Rb3B2V3O12 (P31m)

The starting structure is that of K3B2Nb3O12 (P31m), with Nb replaced by V, and K replaced by Rb.

VASP relaxed the atoms and the lattice in PBE+U, with PBE PAW potentials (B, O, V_pv, Rb_sv), a 520 eV cutoff, Gaussian smearing of 0.05 eV, U = 3.25 eV on V d and 3×3×4 k-points along the computed cell's own vectors. r2SCAN was run once at that geometry, with no U, from the same starting spins. The spins are collinear and spin–orbit coupling is left out, so no moment has an orbital part. An atom's moment is the part within a sphere round it, so the atoms' moments needn't add up to the cell's.

Computing times, on virtual CPUs of a shared Intel Xeon server
Method | k-points | Work | Runs | Total CPU time
PBE+U (VASP) | 3×3×4 | 1 cell of 20 atoms, relaxed | 6 | 76 min
r2SCAN (VASP) | 3×3×4 | 1 cell of 20 atoms, fixed geometry | 1 | 51 min
A total includes any relaxation, mostly from another method's geometry, and further runs for band edges, spin states, other properties or references, whose cells and meshes can differ.

The atoms moved far, or the cell changed much in shape, as it relaxed. So its bonds may not be those of the starting structure. The PBE+U formation energy is against the pure elements, each relaxed by the same method but with no U on V. It includes the fitted corrections of Wang et al. (2021) that the Materials Project uses: −0.687 eV for each O and −1.700 eV for each V. In a test on known compounds, such values lay typically 0.05 eV per atom from measured enthalpies, and over 0.18 in one case of ten. It doesn't show whether the crystal is stable against other compounds.

The crystal is trigonal (P31m). Its 20-atom cell in extended XYZ format, in Å:
20
Lattice="8.2543 0 0 -4.1271 7.1484 0 0 0 5.4257" pbc="T T T"
B 0 4.766 5.198
B 4.127 2.383 5.198
O 2.393 0 2.052
O -0.847 5.85 5.136
O -0.515 3.49 5.136
O 6.788 0 0.227
O 5.489 2.191 5.136
O 1.362 4.957 5.136
O -3.394 5.879 0.227
O 0.733 1.269 0.227
O 3.612 3.658 5.136
O 2.931 5.076 2.052
O 3.28 1.299 5.136
O -1.197 2.072 2.052
V 2.074 0 0.427
V 3.09 5.352 0.427
V -1.037 1.796 0.427
Rb -2.594 4.494 3.114
Rb 5.189 0 3.114
Rb 1.533 2.655 3.114

Spin moments in μB, in the same order of atoms:
PBE+U: 0.00 0.00 0.00 0.00 0.00 0.00 0.00 0.00 0.00 0.00 0.00 0.00 0.00 0.00 0.00 0.00 0.00 0.00 0.00 0.00
r2SCAN: 0.00 0.00 0.00 0.00 0.00 0.00 0.00 0.00 0.00 0.00 0.00 0.00 0.00 0.00 0.00 0.00 0.00 0.00 0.00 0.00

Net spin moment of the 20-atom cell: PBE+U gives 0.00 μB, r2SCAN gives 0.00 μB
Formation energy: PBE+U gives −2.459 eV/atom
Volume: PBE+U gives 16.01 Å³ per atom

In PBE+U the state given has no atom with a moment of 0.1 μB or more, and a gap at the computed k-points. Its spins started with sizes of 3 μB on V. The crystal was first relaxed from a start with parallel spins, and one other pattern of signs was then tried at that geometry. That ended with much the same moments as the first. An order that wasn't tried may lie lower. The relaxation kept the symmetry of the atoms and their starting spins. Any distortions of under 0.02 Å were then averaged out.